Relaxed structures: RuCo4Si10

A uniaxial stress strained RuCo4Si10 along [010]. Positive strain is tensile. Indices refer to the conventional cell of the ordered crystal (C2/m). The atoms and the rest of the lattice relaxed, so that the only stress is the imposed one.

RuCo4Si10 (C2/m), unstable to distortion according to a learned potential, relaxed in r2SCAN (VASP):
{"group": "C2/m", "cell": {"a": 12.131, "b": 3.778, "c": 9.142, "beta": 112.63}, "sites": [["Co", "4i", 0.11, 0.5, 0.9112], ["Co", "4i", 0.1793, 0, 0.3052], ["Ru", "2c", 0, 0, 0.5], ["Si", "4i", 0.0235, 0, 0.7803], ["Si", "4i", 0.0935, 0.5, 0.1521], ["Si", "4i", 0.1177, 0.5, 0.6655], ["Si", "4i", 0.1958, 0, 0.056], ["Si", "4i", 0.2202, 0, 0.5714]]}

RuCo4Si10 (C2/m), -1.5% uniaxial strain along [010], relaxed in PBE (VASP):
{"group": "C2/m", "cell": {"a": 12.304, "b": 3.752, "c": 9.266, "beta": 112.82}, "sites": [["Co", "4i", 0.1095, 0.5, 0.9106], ["Co", "4i", 0.181, 0, 0.3042], ["Ru", "2c", 0, 0, 0.5], ["Si", "4i", 0.0208, 0, 0.7769], ["Si", "4i", 0.0933, 0.5, 0.1506], ["Si", "4i", 0.1173, 0.5, 0.666], ["Si", "4i", 0.197, 0, 0.0567], ["Si", "4i", 0.218, 0, 0.569]]}

RuCo4Si10 (C2/m), -0.75% uniaxial strain along [010], relaxed in PBE (VASP):
{"group": "C2/m", "cell": {"a": 12.268, "b": 3.781, "c": 9.24, "beta": 112.82}, "sites": [["Co", "4i", 0.1097, 0.5, 0.9108], ["Co", "4i", 0.1805, 0, 0.3046], ["Ru", "2c", 0, 0, 0.5], ["Si", "4i", 0.0218, 0, 0.778], ["Si", "4i", 0.0936, 0.5, 0.1515], ["Si", "4i", 0.1168, 0.5, 0.665], ["Si", "4i", 0.1965, 0, 0.0563], ["Si", "4i", 0.2187, 0, 0.57]]}

RuCo4Si10 (C2/m), +0.75% uniaxial strain along [010], relaxed in PBE (VASP):
{"group": "C2/m", "cell": {"a": 12.205, "b": 3.838, "c": 9.193, "beta": 112.91}, "sites": [["Co", "4i", 0.1099, 0.5, 0.9112], ["Co", "4i", 0.1799, 0, 0.3054], ["Ru", "2c", 0, 0, 0.5], ["Si", "4i", 0.0234, 0, 0.7798], ["Si", "4i", 0.0943, 0.5, 0.1532], ["Si", "4i", 0.1157, 0.5, 0.663], ["Si", "4i", 0.1956, 0, 0.056], ["Si", "4i", 0.2198, 0, 0.5717]]}

RuCo4Si10 (C2/m), +1.5% uniaxial strain along [010], relaxed in PBE (VASP):
{"group": "C2/m", "cell": {"a": 12.18, "b": 3.867, "c": 9.172, "beta": 112.99}, "sites": [["Co", "4i", 0.11, 0.5, 0.9113], ["Co", "4i", 0.1796, 0, 0.3056], ["Ru", "2c", 0, 0, 0.5], ["Si", "4i", 0.0241, 0, 0.7805], ["Si", "4i", 0.0945, 0.5, 0.1539], ["Si", "4i", 0.115, 0.5, 0.6619], ["Si", "4i", 0.1953, 0, 0.0559], ["Si", "4i", 0.2203, 0, 0.5724]]}

RuCo4Si10 (C2/m), +1.5% uniaxial strain along [010], relaxed in r2SCAN (VASP):
{"group": "C2/m", "cell": {"a": 12.083, "b": 3.834, "c": 9.102, "beta": 112.84}, "sites": [["Co", "4i", 0.1101, 0.5, 0.9115], ["Co", "4i", 0.1791, 0, 0.3056], ["Ru", "2c", 0, 0, 0.5], ["Si", "4i", 0.0245, 0, 0.7816], ["Si", "4i", 0.0943, 0.5, 0.1537], ["Si", "4i", 0.1164, 0.5, 0.6635], ["Si", "4i", 0.1952, 0, 0.0557], ["Si", "4i", 0.221, 0, 0.5725]]}

RuCo4Si10 (C2/m), +1.5% uniaxial strain along [010], other dimensions held, relaxed in PBE (VASP):
{"group": "C2/m", "cell": {"a": 12.236, "b": 3.867, "c": 9.216, "beta": 112.86}, "sites": [["Co", "4i", 0.1099, 0.5, 0.9111], ["Co", "4i", 0.18, 0, 0.3054], ["Ru", "2c", 0, 0, 0.5], ["Si", "4i", 0.0236, 0, 0.7801], ["Si", "4i", 0.0945, 0.5, 0.1535], ["Si", "4i", 0.1152, 0.5, 0.6624], ["Si", "4i", 0.1954, 0, 0.0557], ["Si", "4i", 0.2199, 0, 0.5719]]}
